MgY2CoO6 (R-3)

The starting structure is a calculated one from the Alexandria database (agm002299063).

How was it computed?
Structure relaxed by r2SCAN in our DFT code. Also run on that structure: r2SCAN-L (VASP). Relaxed separately: PBEsol (our DFT code) and the machine-learned potential SevenNet-0.

Computing times, on virtual CPUs of a shared AMD EPYC server
Method | k-points | One run
r2SCAN (our DFT code) | 8×8×8 | 62 s on 2 CPUs
r2SCAN (VASP) | 8×8×8 | not given
PBEsol (our DFT code) | 8×8×8 | 71 s on 1 CPU
r2SCAN-L (VASP) | 8×8×8 | not given
r2SCAN+rVV10 (our DFT code) | 8×8×8 | 76 s on 1 CPU
HSE06 (our DFT code) | 8×8×8 | 80 s on 12 CPUs
SevenNet-0 | n/a | under 1 s on 1 CPU
PBEsol+DMFT (w2dynamics) | 8×8×8 | not given
One run is the wall time to compute the 10-atom cell from scratch, at fixed geometry with those k-points, plus any analysis of its bands, orbitals and charges, which differs between methods. DMFT's k-points and times are for primitive cells, which can have fewer atoms, and one run covers its bands and all the iterations of its loop.

r2SCAN-L is an orbital-free form of r2SCAN, which takes the density's Laplacian in place of the kinetic energy density. r2SCAN-L typically makes a semiconductor's gap 0.8 eV too narrow. The density of states is a broadened average over interpolated bands, and can be 20% or more from the value at the Fermi level itself. Bulk MgY2CoO6 was computed with parallel spins. At its relaxed geometry under PBEsol, the lower of two antiparallel starts ends about 25 meV per magnetic atom higher, and no other order was tried. A review of the runs doubts the band gap, density of states and formation energy from r2SCAN (our DFT code) and r2SCAN+rVV10 (our DFT code), as the run may have ended in a false, metastable or unconverged electronic or spin state.

Where are the atoms?
data_MgY2CoO6
_symmetry_space_group_name_H-M 'R-3'
_symmetry_Int_Tables_number 148
_cell_length_a 5.394
_cell_length_b 5.394
_cell_length_c 12.608
_cell_angle_alpha 90
_cell_angle_beta 90
_cell_angle_gamma 120
loop_
_atom_site_label
_atom_site_fract_x
_atom_site_fract_y
_atom_site_fract_z
O1 0.0201 0.4235 0.2499
Mg1 0 0 0
Co1 0 0 0.5
Y1 0 0 0.2571

What is known of its stability?
At 0 K, PBEsol finds no imaginary vibration at the zone centre, though SevenNet-0 finds almost no stiffness against one strain.

What does the calculation predict?
Property | r2SCAN | PBEsol | SevenNet-0 | r2SCAN-L
Band gap (eV) | 0.00 | 0.00 | n/a | 0.30
Formation energy (eV/atom) | −2.841 | −2.654 | n/a | n/a
Spin moment per atom (μB) | 0.10 | 0.10 | n/a | 0.10
Volume per atom (Å³) | 10.59 | 10.51 | 11.15 | n/a
Bulk modulus (GPa) | n/a | 155 | n/a | n/a
Density of states at E_F (states/eV per atom) | 0.49 | 0.52 | n/a | n/a

It has no band gap in r2SCAN, and the states at the Fermi level are mainly Co d and O p. In VASP, r2SCAN gives a band gap of 0.68 eV. Dynamical mean-field theory (PBEsol+DMFT in w2dynamics; U = 8.1 eV and J = 0.88 eV on Co d; a static U of 8 eV on O p) describes the paramagnet at 600 K. Such results depend on U and J, and a gap is typically 0.6 eV off. The paramagnet is an insulator, whose states are 73% Co d just below the gap and 83% just above. It has a gap of about 0.7 eV and unscreened d moments of up to 1.0 μB.